Relaxed structures: InGa3P4

One point defect at a time was put into InGa3P4: P vacancy (site 1 of 4); Ga vacancy (site 3 of 3); H interstitial. The perfect cell has 32 atoms. Its lattice was held, and the atoms relaxed.

InGa3P4 (R3m), relaxed in PBE (VASP):
{"group": "R3m", "cell": {"a": 3.972, "c": 39.045}, "sites": [["Ga", "3a", 0, 0, 0.2526], ["Ga", "3a", 0, 0, 0.7474], ["Ga", "3a", 0, 0, 0.9999], ["In", "3a", 0, 0, 0.4996], ["P", "3a", 0, 0, 0.1918], ["P", "3a", 0, 0, 0.4337], ["P", "3a", 0, 0, 0.6862], ["P", "3a", 0, 0, 0.9388]]}

A neutral P vacancy (site 1 of 4) in InGa3P4 (R3m), 32-atom cell, relaxed in PBE (VASP):
{"group": "R3m", "cell": {"a": 7.943, "c": 39.045}, "sites": [["Ga", "3a", 0, 0, 0.2524], ["Ga", "3a", 0, 0, 0.7473], ["Ga", "3a", 0, 0, 0.9917], ["Ga", "9b", 0.0025, 0.5012, 0.7466], ["Ga", "9b", 0.0028, 0.5014, 0.0009], ["Ga", "9b", 0.0054, 0.5027, 0.2541], ["In", "3a", 0, 0, 0.4998], ["In", "9b", 0.0009, 0.5004, 0.4998], ["P", "3a", 0, 0, 0.1918], ["P", "3a", 0, 0, 0.4325], ["P", "3a", 0, 0, 0.6863], ["P", "9b", 0, 0.5, 0.4338], ["P", "9b", 0.0019, 0.5009, 0.9397], ["P", "9b", 0.0063, 0.5032, 0.6851], ["P", "9b", 0.1673, 0.3347, 0.5265]]}

A neutral Ga vacancy (site 3 of 3) in InGa3P4 (R3m), 32-atom cell, spin-polarized, relaxed in PBE (VASP):
{"group": "R3m", "cell": {"a": 7.943, "c": 39.045}, "sites": [["Ga", "3a", 0, 0, 0.0004], ["Ga", "3a", 0, 0, 0.2533], ["Ga", "9b", 0.0035, 0.5017, 0.7477], ["Ga", "9b", 0.1668, 0.3335, 0.586], ["Ga", "9b", 0.1688, 0.3377, 0.3345], ["In", "3a", 0, 0, 0.4988], ["In", "9b", 0.167, 0.3339, 0.8309], ["P", "3a", 0, 0, 0.1921], ["P", "3a", 0, 0, 0.4332], ["P", "3a", 0, 0, 0.6886], ["P", "3a", 0, 0, 0.939], ["P", "9b", 0.0046, 0.5023, 0.4326], ["P", "9b", 0.1669, 0.3338, 0.0197], ["P", "9b", 0.1673, 0.3346, 0.525], ["P", "9b", 0.1674, 0.3348, 0.2727]]}

A neutral H interstitial in InGa3P4 (R3m), 32-atom cell, relaxed in PBE (VASP):
33
Lattice="7.9432 0 0 3.9716 -6.8791 0 -3.9716 2.293 -13.0151" pbc="T T T"
Ga 3.915 -4.567 -12.987
Ga 7.891 -4.571 -13.003
Ga 1.924 -1.122 -13
Ga 5.917 -1.134 -12.998
P 1.927 -3.412 -12.265
P 5.909 -3.427 -12.253
P -0.048 0.018 -12.253
P 3.921 0.011 -12.277
Ga 1.933 -3.39 -9.895
Ga 5.924 -3.432 -9.878
Ga -0.032 0.003 -9.889
Ga 3.907 -0.007 -9.908
P -2.045 1.172 -9.227
P -0.05 -2.279 -9.092
P 3.932 -2.287 -9.128
P 1.953 1.154 -9.115
In -1.515 0.873 -6.812
In 3.908 -2.316 -6.58
In 2.052 1.071 -6.566
In 7.877 -2.222 -6.53
H 9.134 -4.883 -5.524
P 4.049 -4.582 -5.519
P 1.958 -1.18 -5.497
P 5.842 -1.139 -5.494
P 7.784 -4.452 -5.351
Ga 3.903 -4.581 -3.126
Ga 1.935 -1.131 -3.115
Ga 5.889 -1.098 -3.106
Ga 7.833 -4.53 -2.97
P 1.929 -3.42 -2.368
P 5.846 -3.386 -2.353
P -0.052 0.015 -2.379
P 3.901 0.031 -2.354
